Relaxed structures: Zr2CoNi

A uniaxial stress strained Zr2CoNi along [001]. Positive strain is tensile. Indices refer to the conventional cell of the ordered crystal (Amm2). The atoms and the rest of the lattice relaxed, so that the only stress is the imposed one.

Zr2CoNi (Amm2), relaxed in r2SCAN (VASP):
{"group": "Amm2", "cell": {"a": 4.042, "b": 3.244, "c": 9.914}, "sites": [["Co", "2a", 0, 0, 0.727], ["Ni", "2b", 0.5, 0, 0.557], ["Zr", "2a", 0, 0, 0.0004], ["Zr", "2b", 0.5, 0, 0.2783]]}

Zr2CoNi (Amm2), relaxed in PBEsol (VASP):
{"group": "Amm2", "cell": {"a": 4.02, "b": 3.244, "c": 9.739}, "sites": [["Co", "2a", 0, 0, 0.7266], ["Ni", "2b", 0.5, 0, 0.5574], ["Zr", "2a", 0, 0, 0.9996], ["Zr", "2b", 0.5, 0, 0.2792]]}

Zr2CoNi (Amm2), -1% uniaxial strain along [001], relaxed in r2SCAN (VASP):
{"group": "Amm2", "cell": {"a": 4.065, "b": 3.254, "c": 9.814}, "sites": [["Co", "2a", 0, 0, 0.7267], ["Ni", "2b", 0.5, 0, 0.5572], ["Zr", "2a", 0, 0, 0.0002], ["Zr", "2b", 0.5, 0, 0.2786]]}

Zr2CoNi (Amm2), -1% uniaxial strain along [001], relaxed in PBEsol (VASP):
{"group": "Amm2", "cell": {"a": 4.042, "b": 3.256, "c": 9.642}, "sites": [["Co", "2a", 0, 0, 0.7261], ["Ni", "2b", 0.5, 0, 0.5578], ["Zr", "2a", 0, 0, 0.9993], ["Zr", "2b", 0.5, 0, 0.2795]]}

Zr2CoNi (Amm2), -2% uniaxial strain along [001], relaxed in r2SCAN (VASP):
{"group": "Amm2", "cell": {"a": 4.088, "b": 3.266, "c": 9.715}, "sites": [["Co", "2a", 0, 0, 0.7263], ["Ni", "2b", 0.5, 0, 0.5576], ["Zr", "2a", 0, 0, 0.9999], ["Zr", "2b", 0.5, 0, 0.2789]]}

Zr2CoNi (Amm2), -2% uniaxial strain along [001], relaxed in PBEsol (VASP):
{"group": "Amm2", "cell": {"a": 4.062, "b": 3.271, "c": 9.545}, "sites": [["Co", "2a", 0, 0, 0.7256], ["Ni", "2b", 0.5, 0, 0.5583], ["Zr", "2a", 0, 0, 0.999], ["Zr", "2b", 0.5, 0, 0.2798]]}

Zr2CoNi (Amm2), -3% uniaxial strain along [001], relaxed in r2SCAN (VASP):
{"group": "Amm2", "cell": {"a": 4.111, "b": 3.281, "c": 9.615}, "sites": [["Co", "2a", 0, 0, 0.7259], ["Ni", "2b", 0.5, 0, 0.558], ["Zr", "2a", 0, 0, 0.9997], ["Zr", "2b", 0.5, 0, 0.2791]]}

Zr2CoNi (Amm2), -3% uniaxial strain along [001], relaxed in PBEsol (VASP):
{"group": "Amm2", "cell": {"a": 4.08, "b": 3.288, "c": 9.447}, "sites": [["Co", "2a", 0, 0, 0.7252], ["Ni", "2b", 0.5, 0, 0.5587], ["Zr", "2a", 0, 0, 0.9987], ["Zr", "2b", 0.5, 0, 0.2801]]}

Zr2CoNi (Amm2), -3% uniaxial strain along [001], other dimensions held, relaxed in r2SCAN (VASP):
{"group": "Amm2", "cell": {"a": 4.042, "b": 3.245, "c": 9.615}, "sites": [["Co", "2a", 0, 0, 0.7268], ["Ni", "2b", 0.5, 0, 0.5572], ["Zr", "2a", 0, 0, 0.9993], ["Zr", "2b", 0.5, 0, 0.2794]]}

Zr2CoNi (Amm2), -3% uniaxial strain along [001], other dimensions held, relaxed in PBEsol (VASP):
{"group": "Amm2", "cell": {"a": 4.02, "b": 3.244, "c": 9.447}, "sites": [["Co", "2a", 0, 0, 0.7261], ["Ni", "2b", 0.5, 0, 0.5579], ["Zr", "2a", 0, 0, 0.9985], ["Zr", "2b", 0.5, 0, 0.2803]]}
